Computed properties of Al3AsP2O12 (C2)

This crystal was modelled from GaAsO4 (P3121) by replacing Ga by Al, then replacing 66.7% of the As by P in an ordered pattern.

Method
Structure relaxed by PBEsol in the program Quantum ESPRESSO. Also run on that structure: the hybrid HSEsol (VASP). Relaxed separately: the machine-learned potential MACE-MPA-0+D3(BJ).

Computing times, on virtual CPUs of a shared server
Method | k-points | One run
PBEsol (Quantum ESPRESSO) | 5×5×2 | 4.1 min on 2 CPUs
HSEsol (VASP) | 3×3×1 | not given
MACE-MPA-0+D3(BJ) | n/a | 1.1 s on 1 CPU
One run is the wall time to compute the 18-atom cell from scratch, at fixed geometry with those k-points, plus any analysis of its bands, orbitals and charges, which differs between methods.

The formation energy's elemental references include orthorhombic P.

Structure
The crystal is monoclinic (C2). Its primitive cell in POSCAR format:
Al3AsP2O12
1.0
-2.4844 -4.3645 0.0052
4.9689 0 0
0 -0.0135 11.1198
O Al P As
12 3 2 1
Direct
0.2928 0.4019 0.1213
0.5849 0.8507 0.4547
0.1644 0.7512 0.7787
0.8356 0.5868 0.5547
0.7072 0.109 0.212
0.4151 0.2658 0.8786
0.4268 0.3049 0.397
0.7161 0.1267 0.733
0.8989 0.6047 0.0473
0.1011 0.7058 0.2861
0.5732 0.8781 0.9363
0.2839 0.4106 0.6003
0.4599 0.9975 0.3375
0 0.4679 0.6667
0.5401 0.5377 0.9958
0.4676 0.0047 0.8313
0.5324 0.5371 0.502
0 0.459 0.1667

Properties
Property | Method and value
Band gap (eV) | PBEsol gives 4.50, HSEsol gives 6.37
Formation energy (eV/atom) | PBEsol gives −2.451, MACE-MPA-0+D3(BJ) gives −2.614
Volume per atom (Å³) | PBEsol gives 13.40, MACE-MPA-0+D3(BJ) gives 13.29
Bulk modulus (GPa) | MACE-MPA-0+D3(BJ) gives 32

In PBEsol the gap is indirect; the valence edge is mainly O p.

Stability
At 0 K, MACE-MPA-0+D3(BJ) finds no imaginary vibration in a supercell of 72 atoms.